Relaxed structures: Cs2NaLaCl6

In Cs2NaLaCl6, one Na atom in 4 was replaced by K or Ca. All runs used one cell of 40 atoms, in which the atoms and the lattice relaxed.

Cs2NaLaCl6 (Fm-3m), relaxed in r2SCAN (VASP):
{"group": "Fm-3m", "cell": {"a": 10.98}, "sites": [["Cl", "24e", 0, 0, 0.2517], ["Cs", "8c", 0.25, 0.25, 0.25], ["La", "4a", 0, 0, 0], ["Na", "4b", 0, 0, 0.5]]}

Cs2NaLaCl6 (Fm-3m), relaxed in LDA (CP2K):
{"group": "Fm-3m", "cell": {"a": 10.689}, "sites": [["Cl", "24e", 0, 0, 0.254], ["Cs", "8c", 0.25, 0.25, 0.25], ["La", "4a", 0, 0, 0], ["Na", "4b", 0, 0, 0.5]]}

K substituting for Na in Cs2NaLaCl6 (Fm-3m), 1 in 4, relaxed in r2SCAN (VASP):
{"group": "Pm-3m", "cell": {"a": 11.113}, "sites": [["Cl", "6e", 0, 0, 0.2498], ["Cl", "6f", 0.2437, 0.5, 0.5], ["Cl", "12h", 0, 0.2492, 0.5], ["Cs", "8g", 0.2477, 0.2477, 0.2477], ["K", "1b", 0.5, 0.5, 0.5], ["La", "1a", 0, 0, 0], ["La", "3c", 0, 0.5, 0.5], ["Na", "3d", 0, 0, 0.5]]}

K substituting for Na in Cs2NaLaCl6 (Fm-3m), 1 in 4, relaxed in PBEsol (Quantum ESPRESSO):
{"group": "Pm-3m", "cell": {"a": 11.043}, "sites": [["Cl", "6e", 0, 0, 0.2489], ["Cl", "6f", 0.2437, 0.5, 0.5], ["Cl", "12h", 0, 0.2501, 0.5], ["Cs", "8g", 0.2477, 0.2477, 0.2477], ["K", "1b", 0.5, 0.5, 0.5], ["La", "1a", 0, 0, 0], ["La", "3c", 0, 0.5, 0.5], ["Na", "3d", 0, 0, 0.5]]}

K substituting for Na in Cs2NaLaCl6 (Fm-3m), 1 in 4, relaxed in LDA (CP2K):
{"group": "Pm-3m", "cell": {"a": 10.811}, "sites": [["Cl", "6e", 0, 0, 0.2523], ["Cl", "6f", 0.2464, 0.5, 0.5], ["Cl", "12h", 0, 0.2469, 0.5], ["Cs", "8g", 0.2479, 0.2479, 0.2479], ["K", "1b", 0.5, 0.5, 0.5], ["La", "1a", 0, 0, 0], ["La", "3c", 0, 0.5, 0.5], ["Na", "3d", 0, 0, 0.5]]}

Ca substituting for Na in Cs2NaLaCl6 (Fm-3m), 1 in 4, spin-polarized, relaxed in r2SCAN (VASP):
{"group": "Pm-3m", "cell": {"a": 11.011}, "sites": [["Ca", "1b", 0.5, 0.5, 0.5], ["Cl", "6e", 0, 0, 0.2519], ["Cl", "6f", 0.2554, 0.5, 0.5], ["Cl", "12h", 0, 0.2478, 0.5], ["Cs", "8g", 0.2457, 0.2457, 0.2457], ["La", "1a", 0, 0, 0], ["La", "3c", 0, 0.5, 0.5], ["Na", "3d", 0, 0, 0.5]]}
